Relaxed structures: PdNi4

Films of PdNi4 with (10-11) faces were cut to different thicknesses. Each has the bulk's composition, and bare surfaces. Indices refer to the conventional cell of the ordered crystal (R-3m). On the cubic axes of the simpler crystal in which Ni and Pd aren't told apart, (10-11) is of the type {733}. The in-plane lattice was held at the bulk's, and all atoms relaxed.

PdNi4 (R-3m), spin-polarized, relaxed in PBE:
{"group": "R-3m", "cell": {"a": 2.587, "c": 30.962}, "sites": [["Ni", "6c", 0, 0, 0.1987], ["Ni", "6c", 0, 0, 0.4045], ["Pd", "3a", 0, 0, 0]]}

The (10-11) surface of PdNi4 (R-3m), 4.5 Å film, spin-polarized, relaxed in PBE:
10
Lattice="2.5875 0 0 -1.2937 10.3475 0 0 0 17.043" pbc="T T F"
Ni 1.294 8.323 6.492
Pd 1.294 0.011 7.312
Ni 1.294 6.163 7.374
Ni 0 4.141 7.644
Ni 0 1.904 8.525
Ni 0 7.958 8.518
Ni 0 5.722 9.399
Ni 1.294 3.699 9.669
Pd 1.294 9.852 9.732
Ni 1.294 1.539 10.551

The (10-11) surface of PdNi4 (R-3m), 6.7 Å film, spin-polarized, relaxed in PBE:
15
Lattice="2.5875 0 0 -1.2937 10.3475 0 0 0 19.278" pbc="T T F"
Ni 1.294 8.115 6.766
Ni 0 4.089 7.241
Pd 0 10.285 7.217
Ni 1.294 6.007 7.902
Ni 0 1.947 8.323
Ni 0 7.932 8.783
Ni 1.294 3.86 9.248
Pd 1.294 10.024 9.639
Ni 0 5.841 10.03
Ni 1.294 1.768 10.495
Ni 1.294 7.754 10.955
Ni 0 3.693 11.376
Ni 1.294 5.612 12.037
Pd 0 9.764 12.061
Ni 0 1.586 12.512

The (10-11) surface of PdNi4 (R-3m), 8.9 Å film, spin-polarized, relaxed in PBE:
20
Lattice="2.5875 0 0 -1.2937 10.3475 0 0 0 21.513" pbc="T T F"
Ni 1.294 8.15 6.833
Pd 0 10.341 7.156
Ni 0 4.11 7.258
Ni 1.294 6.011 7.958
Ni 0 1.981 8.338
Ni 0 7.916 8.838
Ni 1.294 3.879 9.281
Pd 1.294 10.055 9.559
Ni 0 5.836 10.123
Ni 1.294 1.772 10.53
Ni 1.294 7.766 10.983
Ni 0 3.702 11.39
Pd 0 9.831 11.954
Ni 1.294 5.659 12.232
Ni 0 1.623 12.675
Ni 0 7.558 13.175
Ni 1.294 3.528 13.555
Ni 0 5.428 14.255
Pd 1.294 9.546 14.357
Ni 1.294 1.389 14.68
